Relaxed structures: Cd4ZnSeTe4

In Cd4ZnSeTe4, every Cd atom was replaced by Mg or Hg. Each began in the structure of Cd4ZnSeTe4, and the atoms and the lattice relaxed within its symmetry.

Cd4ZnSeTe4 (I-4m2), relaxed in PBEsol (VASP):
{"group": "I-4m2", "cell": {"a": 4.473, "c": 31.665}, "sites": [["Cd", "4e", 0, 0, 0.2042], ["Cd", "4e", 0, 0, 0.4015], ["Se", "2d", 0, 0.5, 0.75], ["Te", "4f", 0, 0.5, 0.1514], ["Te", "4f", 0, 0.5, 0.5453], ["Zn", "2a", 0, 0, 0]]}

Cd4ZnSeTe4 (I-4m2), relaxed in vdW-DF2 (VASP):
{"group": "I-4m2", "cell": {"a": 4.688, "c": 33.184}, "sites": [["Cd", "4e", 0, 0, 0.2041], ["Cd", "4e", 0, 0, 0.4013], ["Se", "2d", 0, 0.5, 0.75], ["Te", "4f", 0, 0.5, 0.1515], ["Te", "4f", 0, 0.5, 0.5456], ["Zn", "2a", 0, 0, 0]]}

Cd4ZnSeTe4 (I-4m2), relaxed in AM05 (SIESTA):
{"group": "I-4m2", "cell": {"a": 4.473, "c": 31.705}, "sites": [["Cd", "4e", 0, 0, 0.2044], ["Cd", "4e", 0, 0, 0.4013], ["Se", "2d", 0, 0.5, 0.75], ["Te", "4f", 0, 0.5, 0.1515], ["Te", "4f", 0, 0.5, 0.5453], ["Zn", "2a", 0, 0, 0]]}

Mg4ZnSeTe4 (I-4m2), relaxed in vdW-DF2 (VASP):
{"group": "I-4m2", "cell": {"a": 4.558, "c": 32.135}, "sites": [["Mg", "4e", 0, 0, 0.2062], ["Mg", "4e", 0, 0, 0.3984], ["Se", "2d", 0, 0.5, 0.75], ["Te", "4f", 0, 0.5, 0.154], ["Te", "4f", 0, 0.5, 0.5491], ["Zn", "2a", 0, 0, 0]]}

Mg4ZnSeTe4 (I-4m2), relaxed in r2SCAN (VASP):
{"group": "I-4m2", "cell": {"a": 4.444, "c": 31.448}, "sites": [["Mg", "4e", 0, 0, 0.2062], ["Mg", "4e", 0, 0, 0.3995], ["Se", "2d", 0, 0.5, 0.75], ["Te", "4f", 0, 0.5, 0.1534], ["Te", "4f", 0, 0.5, 0.5473], ["Zn", "2a", 0, 0, 0]]}

Mg4ZnSeTe4 (I-4m2), relaxed in AM05 (SIESTA):
{"group": "I-4m2", "cell": {"a": 4.451, "c": 31.561}, "sites": [["Mg", "4e", 0, 0, 0.2053], ["Mg", "4e", 0, 0, 0.4006], ["Se", "2d", 0, 0.5, 0.75], ["Te", "4f", 0, 0.5, 0.1524], ["Te", "4f", 0, 0.5, 0.546], ["Zn", "2a", 0, 0, 0]]}

Hg4ZnSeTe4 (I-4m2), relaxed in vdW-DF2 (VASP):
{"group": "I-4m2", "cell": {"a": 4.741, "c": 33.631}, "sites": [["Hg", "4e", 0, 0, 0.2034], ["Hg", "4e", 0, 0, 0.4022], ["Se", "2d", 0, 0.5, 0.75], ["Te", "4f", 0, 0.5, 0.1507], ["Te", "4f", 0, 0.5, 0.5442], ["Zn", "2a", 0, 0, 0]]}

Hg4ZnSeTe4 (I-4m2), relaxed in AM05 (SIESTA):
{"group": "I-4m2", "cell": {"a": 4.479, "c": 31.6}, "sites": [["Hg", "4e", 0, 0, 0.2036], ["Hg", "4e", 0, 0, 0.4016], ["Se", "2d", 0, 0.5, 0.75], ["Te", "4f", 0, 0.5, 0.1511], ["Te", "4f", 0, 0.5, 0.5452], ["Zn", "2a", 0, 0, 0]]}

Mg4ZnSeTe4 (I-4m2), held on the lattice of Cd4ZnSeTe4, relaxed in PBEsol (VASP):
{"group": "I-4m2", "cell": {"a": 4.473, "c": 31.665}, "sites": [["Mg", "4e", 0, 0, 0.206], ["Mg", "4e", 0, 0, 0.4], ["Se", "2d", 0, 0.5, 0.75], ["Te", "4f", 0, 0.5, 0.1531], ["Te", "4f", 0, 0.5, 0.5467], ["Zn", "2a", 0, 0, 0]]}

Mg4ZnSeTe4 (I-4m2), held on the lattice of Cd4ZnSeTe4, relaxed in vdW-DF2 (VASP):
{"group": "I-4m2", "cell": {"a": 4.688, "c": 33.183}, "sites": [["Mg", "4e", 0, 0, 0.2059], ["Mg", "4e", 0, 0, 0.3984], ["Se", "2d", 0, 0.5, 0.75], ["Te", "4f", 0, 0.5, 0.1539], ["Te", "4f", 0, 0.5, 0.5492], ["Zn", "2a", 0, 0, 0]]}

Mg4ZnSeTe4 (I-4m2), held on the lattice of Cd4ZnSeTe4, relaxed in r2SCAN (VASP):
{"group": "I-4m2", "cell": {"a": 4.51, "c": 31.995}, "sites": [["Mg", "4e", 0, 0, 0.206], ["Mg", "4e", 0, 0, 0.3996], ["Se", "2d", 0, 0.5, 0.75], ["Te", "4f", 0, 0.5, 0.1533], ["Te", "4f", 0, 0.5, 0.5472], ["Zn", "2a", 0, 0, 0]]}

Mg4ZnSeTe4 (I-4m2), held on the lattice of Cd4ZnSeTe4, relaxed in AM05 (SIESTA):
{"group": "I-4m2", "cell": {"a": 4.473, "c": 31.706}, "sites": [["Mg", "4e", 0, 0, 0.2053], ["Mg", "4e", 0, 0, 0.4006], ["Se", "2d", 0, 0.5, 0.75], ["Te", "4f", 0, 0.5, 0.1524], ["Te", "4f", 0, 0.5, 0.546], ["Zn", "2a", 0, 0, 0]]}
